LiFeSnO4 (I-4m2)

LiFeSnO4 was built from LiFeTiO4 (Imm2) by replacing Ti by Sn.

How was it computed?
PBE: plane-wave DFT (VASP), gave the structure
PBE+U: local-orbital DFT (GPAW; U = 4.0 eV on Fe 3d), at the PBE geometry
SevenNet-0: machine-learned potential, relaxed for itself

Computing times, on virtual CPUs of a shared server
Method | k-points | One run
PBE (VASP) | 6×6×5 | not given
PBE+U (GPAW) | 6×6×5 | 18 min on 2 CPUs
SevenNet-0 | n/a | under 1 s on 1 CPU
One run is the wall time to compute the 14-atom cell from scratch, at fixed geometry with those k-points, plus any analysis of its bands, orbitals and charges, which differs between methods.

Bulk LiFeSnO4 was computed with one antiparallel order, which can lower its symmetry. At its relaxed geometry under PBE, the parallel order ends about 345 meV per magnetic atom higher, and no other order was tried.

Where are the atoms?
data_LiFeSnO4
_symmetry_space_group_name_H-M 'I-4m2'
_symmetry_Int_Tables_number 119
_cell_length_a 4.011
_cell_length_b 4.011
_cell_length_c 10.108
_cell_angle_alpha 90
_cell_angle_beta 90
_cell_angle_gamma 90
loop_
_atom_site_label
_atom_site_fract_x
_atom_site_fract_y
_atom_site_fract_z
Li1 0 0 0.5
O1 0 0.5 0.0388
O2 0 0 0.2022
Sn1 0 0.5 0.25
Fe1 0 0 0

Li has 4 O at 2.04 Å; Fe has 6 O at 2.04 Å; Sn has 6 O at 2.06 to 2.13 Å.

What does the calculation predict?
Property | Method and value
Band gap (eV) | PBE gives 1.02, PBE+U gives 2.26
Formation energy (eV/atom) | PBE gives −1.562
Volume per atom (Å³) | PBE gives 11.62, SevenNet-0 gives 11.66
Bulk modulus (GPa) | SevenNet-0 gives 110

In PBE the gap is nearly direct; the valence edge is mainly O p and Fe d; the conduction edge is mainly Fe d. In Quantum ESPRESSO, PBE gives a band gap of 1.15 eV. The force field rigid-ion Morse disagrees on the volume per atom, giving 10.59 Å³.

What is known of its stability?
At 0 K, SevenNet-0 finds no imaginary vibration at the zone centre.